NaPb2LaTi4O12 (P-42m)

This crystal was derived from NaSr2LaTi4O12 (P-42m) by replacing Sr by Pb.

The geometry is from PBE (VASP, 520 eV cutoff) under symmetry constraints. Single-point runs followed with the hybrid HSE06 (our DFT code). Values from the machine-learned potential MACE-MPA-0 follow a separate relaxation.

Computing times, on virtual CPUs of a shared Intel Xeon (Granite Rapids) server
Method | k-points | One run
PBE (VASP) | 4×4×3 | not given
HSE06 (our DFT code) | 2×2×2 | 3.3 min on 1 CPU
MACE-MPA-0 | n/a | 1 s on 1 CPU
One run is the wall time to compute the 20-atom cell from scratch, at fixed geometry with those k-points, plus any analysis of its bands, orbitals and charges, which differs between methods.

A machine-learned potential finds that this structure, once disturbed, distorts and gains at least 9 meV per atom. Spin-orbit coupling is left out of the properties listed below, though the crystal holds Pb.

Property | PBE | HSE06 | MACE-MPA-0
Band gap (eV) | 1.75 | 2.93 | n/a
Formation energy (eV/atom) | −2.673 | n/a | −2.808
Volume per atom (Å³) | 12.17 | n/a | 12.19
Mean electronic permittivity | 7.49 | n/a | n/a

In PBE the gap is indirect; the valence edge is mainly O p and Pb s; the conduction edge is mainly Ti d.

At 0 K, PBE finds it unstable, with imaginary vibration at the zone centre (down to 164i cm⁻¹).

The crystal is tetragonal (P-42m). Its primitive cell in extended XYZ format, in Å:
20
Lattice="-5.5404 0 0 0 -5.5404 0 0 0 7.9264" pbc="T T T"
O -4.365 -1.175 6.029
O -1.538 -4.003 1.932
O -4.003 -1.538 1.932
O -1.175 -4.365 6.029
O -4.365 -4.365 1.898
O -1.538 -1.538 5.994
O -1.175 -1.175 1.898
O -4.003 -4.003 5.994
O -2.77 0 0
O 0 -2.77 3.963
O 0 -2.77 0
O -2.77 0 3.963
Na -2.77 -2.77 0
Ti -2.77 0 1.947
Ti 0 -2.77 5.979
Ti 0 -2.77 1.947
Ti -2.77 0 5.979
Pb 0 0 3.963
Pb -2.77 -2.77 3.963
La 0 0 0